Crystal record: TiWCuNi (F-43m)

TiWCuNi was modelled from TiWMoNi (F-43m; itself made from Ti2MoAl by substitution) by replacing Mo by Cu.

Our DFT code relaxed the cell in PBEsol, with our DFT code's soft PAW datasets, plane waves to 420 eV, Gaussian smearing of 0.1 eV. A copy was also relaxed with the machine-learned potential PET-OMat-S and PBE (VASP).

Computing times, on virtual CPUs of a shared Intel Xeon (Granite Rapids) server
Method | k-points | One run
PBEsol (our DFT code) | 11×11×11 | 87 s on 1 CPU
PBE (VASP) | 11×11×11 | not given
PET-OMat-S | n/a | under 1 s on 1 CPU
One run is the wall time to compute the 4-atom cell from scratch, at fixed geometry with those k-points, plus any analysis of its bands, orbitals and charges, which differs between methods.

A machine-learned potential finds that this structure, once disturbed, distorts and gains at least 187 meV per atom. The density of states is a broadened average over interpolated bands, and can be 20% or more from the value at the Fermi level itself. The Fermi velocity is from interpolated bands, which at times puts it 10 to 20% too low. The spins were started parallel, and another order may lie lower.

Property | PBEsol | PET-OMat-S | PBE
Formation energy (eV/atom) | 0.141 | 0.155 | 0.152
Spin moment per atom (μB) | 0.11 | n/a | 0.14
Volume per atom (Å³) | 13.37 | 13.78 | 13.89
Density of states at E_F (states/eV per atom) | 1.33 | n/a | 1.31
Highest phonon at Γ (cm⁻¹) | 224 | 215 | n/a
Mean Fermi velocity (10⁵ m/s) | 2.1 | n/a | 2.1

It has no band gap in PBEsol, and the states at the Fermi level are mainly W d, Ti d and Ni d.

At 0 K, PBEsol finds it unstable against strain. In PBEsol it is unstable against its elements.

data_TiWCuNi
_symmetry_space_group_name_H-M 'F-43m'
_symmetry_Int_Tables_number 216
_cell_length_a 5.98
_cell_length_b 5.98
_cell_length_c 5.98
_cell_angle_alpha 90
_cell_angle_beta 90
_cell_angle_gamma 90
loop_
_atom_site_label
_atom_site_fract_x
_atom_site_fract_y
_atom_site_fract_z
Ti1 0.25 0.25 0.25
Ni1 0 0 0.5
Cu1 0 0 0
W1 0.25 0.25 0.75